Monoclinic Zn2PBr from first principles

Zn2PBr was built from Zn2AsBr (P2; itself made from HgS by substitution) by replacing As by P.

Method
We optimised the atoms and lattice with plane-wave PBEsol in VASP, keeping the symmetry. We then ran the hybrid HSEsol (VASP) on the result. For comparison we relaxed it with the machine-learned potential SevenNet-l3i5.

Computing times, on virtual CPUs of a shared server
Method | k-points | One run
PBEsol (VASP) | 4×7×3 | 2.5 min on 4 CPUs
HSEsol (VASP) | 2×4×2 | 9.8 min on 12 CPUs
SevenNet-l3i5 | n/a | under 1 s on 1 CPU
One run is the wall time to compute the 12-atom cell from scratch, at fixed geometry with those k-points, plus any analysis of its bands, orbitals and charges, which differs between methods.

A machine-learned potential finds that this structure, once disturbed, distorts and gains at least 44 meV per atom. The formation energy's elemental references include the Br2 molecule and orthorhombic P.

Structure
Monoclinic, P2 (No. 3), with a = 6.885 Å, b = 3.959 Å, c = 9.145 Å, β = 91.1°
Zn 1b (0, 0.288, 1/2), 2e (0.702, 0.742, 0.210), 2e (0.321, 0.334, 0.111), 1d (1/2, 0.250, 1/2)
P 2e (0.253, 0.239, 0.664), 1c (1/2, 0.916, 0)
Br 1a (0, 0.531, 0), 2e (0.252, 0.694, 0.323)

Stability
At 0 K, SevenNet-l3i5 finds a vibration that is very soft or unstable.

Properties
Band gap (eV): PBEsol gives 0.39, HSEsol gives 1.19
Formation energy (eV/atom): PBEsol gives −0.381, SevenNet-l3i5 gives −0.406
Volume per atom (Å³): PBEsol gives 20.77, SevenNet-l3i5 gives 22.54
Harmonic-mean electron mass (m_e): PBEsol gives 0.425
Harmonic-mean hole mass (m_e): PBEsol gives 0.40

In PBEsol the gap is indirect; the valence edge is mainly P p and Zn p.